Relaxed structures: ScTaCl8

Shear strain was applied to ScTaCl8 between [010] and [100]. The strain is the decrease of the right angle between them, in hundredths of a radian. Indices refer to the conventional cell of the ordered crystal (P2). Only the atoms relaxed in the strained cells.

ScTaCl8 (P2), +2.25% shear strain between [010] and [100], relaxed in PBE+D3(BJ) (VASP):
10
Lattice="0.069 6.1201 -0.002 7.2705 0.0817 0 -0.0211 -1.8706 -5.9353" pbc="T T T"
Cl 6.334 -0.004 -4.532
Cl 1.041 3.066 -4.413
Cl 2.794 0.228 -4.319
Cl 4.396 3.14 -4.318
Ta 2.528 2.171 -2.968
Sc 4.974 5.22 -2.974
Cl 4.37 1.181 -1.611
Cl 1.021 1.261 -1.552
Cl 2.806 4.111 -1.631
Cl 6.362 4.342 -1.369

ScTaCl8 (P2), +4.5% shear strain between [010] and [100], relaxed in PBE+D3(BJ) (VASP):
10
Lattice="0.1379 6.1201 -0.002 7.2705 0.1633 -0.0001 -0.0422 -1.8706 -5.9353" pbc="T T T"
Cl 6.341 0.044 -4.514
Cl 1.077 3.102 -4.428
Cl 2.812 0.272 -4.324
Cl 4.434 3.176 -4.314
Ta 2.553 2.217 -2.967
Sc 5.032 5.256 -2.979
Cl 4.383 1.217 -1.608
Cl 1.039 1.299 -1.564
Cl 2.834 4.158 -1.638
Cl 6.395 4.383 -1.351

ScTaCl8 (P2), +6.75% shear strain between [010] and [100], relaxed in PBE+D3(BJ) (VASP):
10
Lattice="0.2069 6.1201 -0.002 7.2705 0.245 -0.0001 -0.0633 -1.8706 -5.9353" pbc="T T T"
Cl 6.346 0.095 -4.496
Cl 1.115 3.136 -4.445
Cl 2.83 0.315 -4.33
Cl 4.472 3.211 -4.309
Ta 2.58 2.262 -2.966
Sc 5.089 5.293 -2.985
Cl 1.059 1.337 -1.576
Cl 4.397 1.255 -1.604
Cl 2.86 4.204 -1.645
Cl 6.426 4.425 -1.332
